Relaxed structures: TiW2TaC4

In TiW2TaC4, every W atom was replaced by V, Cr or Nb. Each began in the structure of TiW2TaC4, and the atoms and the lattice relaxed within its symmetry.

TiW2TaC4 (P2/m), unstable to distortion according to a learned potential, relaxed in PBEsol (Quantum ESPRESSO):
{"group": "P2/m", "cell": {"a": 5.329, "b": 3.078, "c": 5.33, "beta": 109.45}, "sites": [["C", "2m", 0.2534, 0, 0.7506], ["C", "2n", 0.2536, 0.5, 0.251], ["Ta", "1a", 0, 0, 0], ["Ti", "1e", 0.5, 0.5, 0], ["W", "1f", 0, 0.5, 0.5], ["W", "1g", 0.5, 0, 0.5]]}

TiW2TaC4 (P2/m), unstable to distortion according to a learned potential, relaxed in BEEF-vdW (VASP):
{"group": "P2/m", "cell": {"a": 5.374, "b": 3.104, "c": 5.378, "beta": 109.44}, "sites": [["C", "2m", 0.2532, 0, 0.7506], ["C", "2n", 0.2535, 0.5, 0.2508], ["Ta", "1a", 0, 0, 0], ["Ti", "1e", 0.5, 0.5, 0], ["W", "1f", 0, 0.5, 0.5], ["W", "1g", 0.5, 0, 0.5]]}

TiV2TaC4 (P2/m), relaxed in r2SCAN (VASP):
{"group": "P2/m", "cell": {"a": 5.235, "b": 3.034, "c": 5.243, "beta": 109.48}, "sites": [["C", "2m", 0.26, 0, 0.751], ["C", "2n", 0.2616, 0.5, 0.2565], ["Ta", "1a", 0, 0, 0], ["Ti", "1f", 0, 0.5, 0.5], ["V", "1e", 0.5, 0.5, 0], ["V", "1g", 0.5, 0, 0.5]]}

TiV2TaC4 (P2/m), relaxed in PBEsol (Quantum ESPRESSO):
{"group": "P2/m", "cell": {"a": 5.197, "b": 3.01, "c": 5.2, "beta": 109.47}, "sites": [["C", "2m", 0.2606, 0, 0.7506], ["C", "2n", 0.2627, 0.5, 0.2575], ["Ta", "1a", 0, 0, 0], ["Ti", "1f", 0, 0.5, 0.5], ["V", "1e", 0.5, 0.5, 0], ["V", "1g", 0.5, 0, 0.5]]}

TiV2TaC4 (P2/m), relaxed in BEEF-vdW (VASP):
{"group": "P2/m", "cell": {"a": 5.247, "b": 3.04, "c": 5.253, "beta": 109.47}, "sites": [["C", "2m", 0.2599, 0, 0.7506], ["C", "2n", 0.2617, 0.5, 0.2569], ["Ta", "1a", 0, 0, 0], ["Ti", "1f", 0, 0.5, 0.5], ["V", "1e", 0.5, 0.5, 0], ["V", "1g", 0.5, 0, 0.5]]}

TiNb2TaC4 (P2/m), relaxed in r2SCAN (VASP):
{"group": "P2/m", "cell": {"a": 5.439, "b": 3.142, "c": 5.449, "beta": 109.52}, "sites": [["C", "2m", 0.2531, 0, 0.7552], ["C", "2n", 0.2504, 0.5, 0.2456], ["Nb", "1f", 0, 0.5, 0.5], ["Nb", "1g", 0.5, 0, 0.5], ["Ta", "1a", 0, 0, 0], ["Ti", "1e", 0.5, 0.5, 0]]}

TiNb2TaC4 (P2/m), relaxed in PBEsol (Quantum ESPRESSO):
{"group": "P2/m", "cell": {"a": 5.398, "b": 3.119, "c": 5.407, "beta": 109.5}, "sites": [["C", "2m", 0.2538, 0, 0.7555], ["C", "2n", 0.251, 0.5, 0.2458], ["Nb", "1f", 0, 0.5, 0.5], ["Nb", "1g", 0.5, 0, 0.5], ["Ta", "1a", 0, 0, 0], ["Ti", "1e", 0.5, 0.5, 0]]}

TiNb2TaC4 (P2/m), relaxed in BEEF-vdW (VASP):
{"group": "P2/m", "cell": {"a": 5.444, "b": 3.146, "c": 5.455, "beta": 109.5}, "sites": [["C", "2m", 0.2537, 0, 0.7554], ["C", "2n", 0.2508, 0.5, 0.2457], ["Nb", "1f", 0, 0.5, 0.5], ["Nb", "1g", 0.5, 0, 0.5], ["Ta", "1a", 0, 0, 0], ["Ti", "1e", 0.5, 0.5, 0]]}

TiNb2TaC4 (P2/m), held on the lattice of TiW2TaC4, relaxed in r2SCAN (VASP):
{"group": "P2/m", "cell": {"a": 5.364, "b": 3.098, "c": 5.365, "beta": 109.44}, "sites": [["C", "2m", 0.2542, 0, 0.7558], ["C", "2n", 0.2511, 0.5, 0.2455], ["Nb", "1f", 0, 0.5, 0.5], ["Nb", "1g", 0.5, 0, 0.5], ["Ta", "1a", 0, 0, 0], ["Ti", "1e", 0.5, 0.5, 0]]}

TiNb2TaC4 (P2/m), held on the lattice of TiW2TaC4, relaxed in PBEsol (Quantum ESPRESSO):
{"group": "P2/m", "cell": {"a": 5.329, "b": 3.078, "c": 5.331, "beta": 109.45}, "sites": [["C", "2m", 0.2548, 0, 0.7561], ["C", "2n", 0.2517, 0.5, 0.2457], ["Nb", "1f", 0, 0.5, 0.5], ["Nb", "1g", 0.5, 0, 0.5], ["Ta", "1a", 0, 0, 0], ["Ti", "1e", 0.5, 0.5, 0]]}

TiNb2TaC4 (P2/m), held on the lattice of TiW2TaC4, relaxed in BEEF-vdW (VASP):
{"group": "P2/m", "cell": {"a": 5.374, "b": 3.104, "c": 5.377, "beta": 109.44}, "sites": [["C", "2m", 0.2546, 0, 0.7559], ["C", "2n", 0.2515, 0.5, 0.2457], ["Nb", "1f", 0, 0.5, 0.5], ["Nb", "1g", 0.5, 0, 0.5], ["Ta", "1a", 0, 0, 0], ["Ti", "1e", 0.5, 0.5, 0]]}
